Relaxed structures: Mn4Fe7RhSi4

In Mn4Fe7RhSi4, every Mn atom was replaced by V or Re. Each began in the structure of Mn4Fe7RhSi4, and the atoms and the lattice relaxed within its symmetry.

Mn4Fe7RhSi4 (P-43m), spin-polarized, relaxed in PBEsol:
{"group": "P-43m", "cell": {"a": 5.573}, "sites": [["Fe", "1b", 0.5, 0.5, 0.5], ["Fe", "3c", 0, 0.5, 0.5], ["Fe", "3d", 0, 0, 0.5], ["Mn", "4e", 0.2569, 0.2569, 0.7431], ["Rh", "1a", 0, 0, 0], ["Si", "4e", 0.2543, 0.2543, 0.2543]]}

V4Fe7RhSi4 (P-43m), spin-polarized, relaxed in r2SCAN (doubtful):
{"group": "P-43m", "cell": {"a": 5.656}, "sites": [["Fe", "1b", 0.5, 0.5, 0.5], ["Fe", "3c", 0, 0.5, 0.5], ["Fe", "3d", 0, 0, 0.5], ["Rh", "1a", 0, 0, 0], ["Si", "4e", 0.253, 0.253, 0.253], ["V", "4e", 0.2582, 0.2582, 0.7418]]}

Re4Fe7RhSi4 (P-43m), spin-polarized, relaxed in r2SCAN:
{"group": "P-43m", "cell": {"a": 5.794}, "sites": [["Fe", "1b", 0.5, 0.5, 0.5], ["Fe", "3c", 0, 0.5, 0.5], ["Fe", "3d", 0, 0, 0.5], ["Re", "4e", 0.2599, 0.2599, 0.7401], ["Rh", "1a", 0, 0, 0], ["Si", "4e", 0.252, 0.252, 0.252]]}

V4Fe7RhSi4 (P-43m), held on the lattice of Mn4Fe7RhSi4, spin-polarized, relaxed in PBEsol:
{"group": "P-43m", "cell": {"a": 5.573}, "sites": [["Fe", "1b", 0.5, 0.5, 0.5], ["Fe", "3c", 0, 0.5, 0.5], ["Fe", "3d", 0, 0, 0.5], ["Rh", "1a", 0, 0, 0], ["Si", "4e", 0.2536, 0.2536, 0.2536], ["V", "4e", 0.2582, 0.2582, 0.7418]]}

V4Fe7RhSi4 (P-43m), held on the lattice of Mn4Fe7RhSi4, spin-polarized, relaxed in r2SCAN (doubtful):
{"group": "P-43m", "cell": {"a": 5.661}, "sites": [["Fe", "1b", 0.5, 0.5, 0.5], ["Fe", "3c", 0, 0.5, 0.5], ["Fe", "3d", 0, 0, 0.5], ["Rh", "1a", 0, 0, 0], ["Si", "4e", 0.2529, 0.2529, 0.2529], ["V", "4e", 0.2583, 0.2583, 0.7417]]}
